Relaxed structures: Sc2CuSe

In Sc2CuSe, one Se atom in 8 was replaced by N, S or Te. All runs used one cell of 32 atoms, in which the atoms and the lattice relaxed.

Sc2CuSe (P21/m), relaxed in r2SCAN:
{"group": "P2_1/m", "cell": {"a": 3.724, "b": 3.86, "c": 10.795, "beta": 99.93}, "sites": [["Cu", "2e", 0.4602, 0.25, 0.9206], ["Sc", "2e", 0.0648, 0.25, 0.1295], ["Sc", "2e", 0.3253, 0.25, 0.6506], ["Se", "2e", 0.1928, 0.25, 0.3857]]}

Sc2CuSe (started in P21/m), relaxed in PBEsol (doubtful: it relaxed to a cell whose proportions differ from the given one's by over 8%):
{"group": "Cmcm", "cell": {"a": 3.667, "b": 20.949, "c": 3.855}, "sites": [["Cu", "4c", 0, 0.4608, 0.75], ["Sc", "4c", 0, 0.0651, 0.75], ["Sc", "4c", 0, 0.3231, 0.75], ["Se", "4c", 0, 0.1929, 0.75]]}

Sc2CuSe (P21/m), relaxed in HSE06:
{"group": "P2_1/m", "cell": {"a": 3.734, "b": 3.851, "c": 10.844, "beta": 99.9}, "sites": [["Cu", "2e", 0.4597, 0.25, 0.9195], ["Sc", "2e", 0.0663, 0.25, 0.1323], ["Sc", "2e", 0.3247, 0.25, 0.6494], ["Se", "2e", 0.1938, 0.25, 0.3876]]}

N substituting for Se in Sc2CuSe (P21/m), 1 in 8, relaxed in r2SCAN:
32
Lattice="0 0 7.6213 7.3612 0.0026 -3.8106 1.844 10.5846 -3.8106" pbc="T T T"
Se 7.251 4.063 -4.763
Sc 7.342 6.8 -4.763
Cu 7.355 9.739 -4.763
Sc 5.509 9.206 -2.857
Cu 5.496 0.843 -2.822
Se 5.512 6.517 -2.834
Sc 1.852 9.216 -2.84
Sc 5.324 3.8 -2.593
Sc 7.374 1.429 -0.953
Sc 3.685 1.625 -0.953
N 3.684 3.972 -0.953
Se 7.475 4.067 -0.953
Sc 3.683 6.284 -0.953
Sc 7.38 6.806 -0.953
Cu 3.696 9.844 -0.953
Cu 7.36 9.761 -0.953
Sc 2.041 3.8 0.687
Sc 5.324 3.8 0.687
Cu 5.496 0.843 0.917
Cu 1.87 0.86 0.905
Se 1.852 6.522 0.931
Se 5.512 6.517 0.929
Sc 1.852 9.216 0.934
Sc 5.509 9.206 0.951
Sc 3.693 1.417 2.858
Sc 7.348 1.427 2.858
Se 3.683 4.072 2.858
Sc 3.684 6.823 2.858
Cu 3.676 9.74 2.858
Cu 1.87 0.86 4.811
Se 1.852 6.522 4.785
Sc 2.041 3.8 5.029

N substituting for Se in Sc2CuSe (P21/m), 1 in 8, relaxed in PBEsol (doubtful: it relaxed to a cell whose proportions differ from the given one's by over 8%):
32
Lattice="0 0 7.5816 7.2621 0.0033 -3.7908 1.8203 10.469 -3.7908" pbc="T T T"
Se 7.136 4.014 -4.739
Sc 7.25 6.684 -4.739
Cu 7.254 9.645 -4.739
Cu 5.421 0.83 -2.81
Se 5.44 6.456 -2.822
Sc 1.826 9.106 -2.826
Sc 5.438 9.1 -2.843
Sc 5.257 3.795 -2.577
Sc 7.284 1.418 -0.948
Sc 3.636 1.63 -0.948
N 3.635 3.919 -0.948
Se 7.394 4.017 -0.948
Sc 3.634 6.206 -0.948
Sc 7.276 6.688 -0.948
Cu 3.648 9.727 -0.948
Cu 7.262 9.661 -0.948
Sc 2.011 3.795 0.68
Sc 5.257 3.795 0.681
Cu 1.846 0.842 0.904
Cu 5.421 0.83 0.915
Se 1.826 6.458 0.928
Se 5.44 6.456 0.926
Sc 1.826 9.106 0.931
Sc 5.438 9.1 0.947
Sc 3.641 1.407 2.843
Sc 7.241 1.416 2.843
Se 3.634 4.019 2.843
Sc 3.635 6.696 2.843
Cu 3.627 9.646 2.843
Cu 1.846 0.842 4.782
Se 1.826 6.458 4.759
Sc 2.011 3.795 5.006

N substituting for Se in Sc2CuSe (P21/m), 1 in 8, relaxed in HSE06:
32
Lattice="0 0 7.6023 7.3887 0.0017 -3.8011 1.8496 10.6312 -3.8011" pbc="T T T"
Se 7.271 4.098 -4.751
Sc 7.372 6.804 -4.751
Cu 7.386 9.769 -4.751
Sc 5.53 9.212 -2.852
Cu 5.517 0.856 -2.811
Se 5.534 6.528 -2.83
Sc 1.858 9.221 -2.833
Sc 5.338 3.831 -2.577
Sc 7.402 1.472 -0.95
Sc 3.693 1.678 -0.95
N 3.696 4.006 -0.95
Se 7.506 4.105 -0.95
Sc 3.696 6.327 -0.95
Sc 7.403 6.818 -0.95
Cu 7.391 9.794 -0.95
Cu 3.706 9.853 -0.95
Sc 2.052 3.832 0.677
Sc 5.338 3.831 0.677
Cu 1.878 0.874 0.906
Cu 5.517 0.856 0.91
Se 1.856 6.533 0.931
Se 5.534 6.528 0.93
Sc 1.858 9.221 0.932
Sc 5.53 9.212 0.951
Sc 3.709 1.454 2.851
Sc 7.38 1.468 2.851
Se 3.696 4.104 2.851
Sc 3.696 6.831 2.851
Cu 3.683 9.773 2.851
Cu 1.878 0.874 4.796
Se 1.856 6.533 4.77
Sc 2.052 3.832 5.024

S substituting for Se in Sc2CuSe (P21/m), 1 in 8, relaxed in r2SCAN:
32
Lattice="0 0 7.6879 7.4296 -0.0008 -3.844 1.8563 10.6067 -3.844" pbc="T T T"
Se 7.391 4.087 -4.805
Sc 7.423 6.886 -4.805
Cu 7.426 9.764 -4.805
Cu 5.568 0.846 -2.876
Se 5.57 6.512 -2.878
Sc 1.86 9.232 -2.878
Sc 5.568 9.225 -2.883
Sc 5.527 3.731 -2.817
Sc 3.713 1.42 -0.961
Sc 7.433 1.387 -0.961
S 3.714 4.054 -0.961
Se 7.468 4.088 -0.961
Sc 3.714 6.79 -0.961
Sc 7.433 6.888 -0.961
Cu 3.718 9.765 -0.961
Cu 7.426 9.77 -0.961
Sc 1.902 3.733 0.895
Sc 5.527 3.731 0.895
Cu 1.861 0.844 0.955
Cu 5.568 0.846 0.954
Se 1.857 6.516 0.956
Se 5.57 6.512 0.956
Sc 1.86 9.232 0.956
Sc 5.568 9.225 0.961
Sc 3.714 1.384 2.883
Sc 7.429 1.387 2.883
Se 3.715 4.09 2.883
Sc 3.715 6.891 2.883
Cu 3.715 9.764 2.883
Cu 1.861 0.844 4.811
Se 1.857 6.516 4.81
Sc 1.902 3.733 4.871

S substituting for Se in Sc2CuSe (P21/m), 1 in 8, relaxed in PBEsol (doubtful: it relaxed to a cell whose proportions differ from the given one's by over 8%):
32
Lattice="0 0 7.6692 7.3195 -0.0005 -3.8346 1.8291 10.4612 -3.8346" pbc="T T T"
Se 7.272 4.031 -4.793
Sc 7.314 6.745 -4.793
Cu 7.314 9.642 -4.793
Cu 5.486 0.825 -2.87
Se 5.489 6.428 -2.871
Sc 1.833 9.098 -2.87
Sc 5.485 9.092 -2.874
Sc 5.443 3.729 -2.802
Sc 3.658 1.41 -0.959
Sc 7.326 1.377 -0.959
S 3.66 3.991 -0.959
Se 7.366 4.032 -0.959
Sc 3.659 6.617 -0.959
Sc 7.322 6.747 -0.959
Cu 3.664 9.644 -0.959
Cu 7.316 9.646 -0.959
Sc 1.877 3.73 0.885
Sc 5.443 3.729 0.885
Cu 1.834 0.823 0.953
Cu 5.486 0.825 0.953
Se 1.829 6.432 0.955
Se 5.489 6.428 0.954
Sc 1.833 9.098 0.953
Sc 5.485 9.092 0.957
Sc 3.658 1.375 2.876
Sc 7.317 1.376 2.876
Se 3.66 4.035 2.876
Sc 3.66 6.748 2.876
Cu 3.661 9.641 2.876
Cu 1.834 0.823 4.799
Se 1.829 6.432 4.797
Sc 1.877 3.73 4.867

S substituting for Se in Sc2CuSe (P21/m), 1 in 8, relaxed in HSE06:
32
Lattice="0 0 7.6774 7.4475 -0.0007 -3.8387 1.8609 10.6496 -3.8387" pbc="T T T"
Se 7.405 4.125 -4.798
Sc 7.442 6.901 -4.798
Cu 7.445 9.791 -4.798
Cu 5.581 0.861 -2.871
Se 5.585 6.519 -2.873
Sc 1.865 9.241 -2.875
Sc 5.583 9.233 -2.879
Sc 5.537 3.761 -2.808
Sc 7.448 1.422 -0.96
Sc 3.72 1.456 -0.96
S 3.723 4.09 -0.96
Se 7.489 4.124 -0.96
Sc 3.724 6.8 -0.96
Sc 7.453 6.897 -0.96
Cu 3.727 9.792 -0.96
Cu 7.444 9.799 -0.96
Sc 1.908 3.764 0.889
Sc 5.537 3.761 0.889
Cu 1.865 0.859 0.953
Cu 5.581 0.861 0.952
Se 1.863 6.524 0.955
Se 5.585 6.519 0.954
Sc 1.865 9.241 0.955
Sc 5.583 9.233 0.959
Sc 3.722 1.419 2.879
Sc 7.448 1.424 2.879
Se 3.723 4.126 2.879
Sc 3.725 6.903 2.879
Cu 3.724 9.792 2.879
Cu 1.865 0.859 4.805
Se 1.863 6.524 4.803
Sc 1.908 3.764 4.869

Te substituting for Se in Sc2CuSe (P21/m), 1 in 8, relaxed in r2SCAN:
32
Lattice="0 0 7.7727 7.4794 -0.0007 -3.8864 1.8688 10.6968 -3.8864" pbc="T T T"
Se 7.54 4.131 -4.858
Sc 7.488 6.987 -4.858
Cu 7.486 9.847 -4.858
Sc 5.67 3.693 -3.01
Cu 5.618 0.833 -2.929
Se 5.612 6.587 -2.927
Sc 1.864 9.316 -2.923
Sc 5.614 9.322 -2.908
Sc 3.744 1.304 -0.972
Sc 7.469 1.369 -0.972
Se 7.417 4.13 -0.972
Te 3.74 4.168 -0.972
Sc 7.472 6.985 -0.972
Sc 3.737 7.094 -0.972
Cu 7.483 9.837 -0.972
Cu 3.73 9.86 -0.972
Cu 1.862 0.838 0.983
Cu 5.618 0.833 0.985
Se 1.865 6.582 0.982
Se 5.612 6.587 0.984
Sc 1.864 9.316 0.98
Sc 5.614 9.322 0.965
Sc 1.809 3.694 1.066
Sc 5.67 3.693 1.067
Sc 3.743 1.376 2.915
Sc 7.484 1.368 2.915
Se 3.739 4.125 2.915
Sc 3.737 6.983 2.915
Cu 3.737 9.846 2.915
Cu 1.862 0.838 4.847
Sc 1.809 3.694 4.764
Se 1.865 6.582 4.847

Te substituting for Se in Sc2CuSe (P21/m), 1 in 8, relaxed in PBEsol (doubtful: it relaxed to a cell whose proportions differ from the given one's by over 8%):
32
Lattice="0 0 7.8174 7.3432 -0.0007 -3.9087 1.8349 10.4803 -3.9087" pbc="T T T"
Se 7.416 4.045 -4.886
Sc 7.349 6.796 -4.886
Cu 7.355 9.66 -4.886
Sc 5.568 3.67 -3.034
Cu 5.515 0.799 -2.942
Se 5.507 6.445 -2.942
Sc 1.828 9.129 -2.944
Sc 5.514 9.134 -2.931
Sc 3.677 1.273 -0.977
Sc 7.329 1.339 -0.977
Se 7.271 4.044 -0.977
Te 3.671 4.089 -0.977
Sc 7.337 6.795 -0.977
Sc 3.669 6.942 -0.977
Cu 3.661 9.684 -0.977
Cu 7.345 9.656 -0.977
Cu 1.829 0.804 0.984
Cu 5.515 0.799 0.988
Se 1.834 6.441 0.986
Se 5.507 6.445 0.987
Sc 1.828 9.129 0.989
Sc 5.514 9.134 0.976
Sc 1.775 3.668 1.079
Sc 5.568 3.67 1.08
Sc 3.677 1.34 2.932
Sc 7.348 1.338 2.932
Se 3.671 4.039 2.932
Sc 3.669 6.792 2.932
Cu 3.666 9.661 2.932
Sc 1.775 3.668 4.784
Cu 1.829 0.804 4.879
Se 1.834 6.441 4.877

Te substituting for Se in Sc2CuSe (P21/m), 1 in 8, relaxed in HSE06:
32
Lattice="0 0 7.7495 7.5007 0 -3.8747 1.8752 10.7495 -3.8747" pbc="T T T"
Se 7.569 4.173 -4.843
Sc 7.511 7.003 -4.843
Cu 7.504 9.884 -4.843
Sc 5.689 3.73 -3.006
Cu 5.632 0.85 -2.92
Se 5.629 6.596 -2.919
Sc 1.873 9.329 -2.912
Sc 5.628 9.336 -2.901
Sc 3.75 1.343 -0.969
Sc 7.496 1.409 -0.969
Te 3.753 4.208 -0.969
Se 7.433 4.172 -0.969
Sc 7.494 7.003 -0.969
Sc 3.749 7.114 -0.969
Cu 3.742 9.894 -0.969
Cu 7.505 9.873 -0.969
Cu 5.632 0.85 0.983
Cu 1.867 0.857 0.981
Se 1.872 6.591 0.98
Se 5.629 6.596 0.982
Sc 1.873 9.329 0.975
Sc 5.628 9.336 0.963
Sc 1.814 3.73 1.068
Sc 5.689 3.73 1.069
Sc 3.749 1.416 2.906
Sc 7.503 1.407 2.906
Se 3.751 4.169 2.906
Sc 3.748 7.003 2.906
Cu 3.75 9.881 2.906
Sc 1.814 3.73 4.744
Cu 1.867 0.857 4.831
Se 1.872 6.591 4.832
